Computed properties of Ag3Cu (Pmmn)

This crystal was built from Au3Cu (Pmmn) by replacing Au by Ag.

Our DFT code relaxed the cell in r2SCAN, with our DFT code's soft PAW datasets, plane waves to 500 eV, Gaussian smearing of 0.1 eV. A copy was also relaxed with the hybrid HSE06 (our DFT code), PBEsol (our DFT code) and the machine-learned potential MACE-MPA-0.

Computing times, on virtual CPUs of a shared Intel Xeon server
Method | k-points | One run
r2SCAN (our DFT code) | 8×7×7 | 3.9 min on 1 CPU
PBEsol (our DFT code) | 8×7×7 | 3.7 min on 2 CPUs
MS-B86bl (VASP) | 8×7×7 | not given
r2SCAN (our DFT code, second run) | 8×7×7 | 2.2 min on 1 CPU
HSE06 (our DFT code) | 7×6×6 | 2.9 min on 6 CPUs
HISS (our DFT code) | 7×6×6 | 2.5 min on 8 CPUs
MACE-MPA-0 | n/a | under 1 s on 1 CPU
One run is the wall time to compute the 8-atom cell from scratch, at fixed geometry with those k-points, plus any analysis of its bands, orbitals and charges, which differs between methods.

r2SCAN: This metal's shear constants change too much with the k-mesh or smearing to give. HSE06 tends to make a metal's bands too wide and its moments too large, so a GGA is often nearer to measurement. The density of states is a broadened average over interpolated bands, and can be 20% or more from the value at the Fermi level itself.

The crystal is orthorhombic (Pmmn). Its primitive cell in extended XYZ format, in Å:
8
Lattice="4.6102 0 0 0 5.6822 0 0 0 4.8624" pbc="T T T"
Cu 2.305 2.841 0.824
Cu 0 0 4.038
Ag 2.305 0 0.761
Ag 0 2.841 4.102
Ag 2.305 1.427 3.25
Ag 0 1.414 1.613
Ag 2.305 4.255 3.25
Ag 0 4.268 1.613

Property | Method and value
Formation energy (eV/atom) | r2SCAN gives 0.093, HSE06 gives 0.062, PBEsol gives 0.081, MACE-MPA-0 gives 0.078
Volume per atom (Å³) | r2SCAN gives 15.92, HSE06 gives 16.43, PBEsol gives 15.43, MACE-MPA-0 gives 16.62
Bulk modulus (GPa) | r2SCAN gives 112, PBEsol gives 126, MACE-MPA-0 gives 91
Density of states at E_F (states/eV per atom) | r2SCAN gives 0.28, HSE06 gives 0.24, PBEsol gives 0.30
Shear modulus (GPa) | PBEsol gives 34, MACE-MPA-0 gives 26
Debye temperature from elasticity (K) | PBEsol gives 244, MACE-MPA-0 gives 216
Highest phonon at Γ (cm⁻¹) | PBEsol gives 191, MACE-MPA-0 gives 163

It has no band gap in r2SCAN. It has none in HSE06 or HISS either.

At 0 K, PBEsol finds no imaginary vibration at the zone centre. In r2SCAN it is unstable against its elements.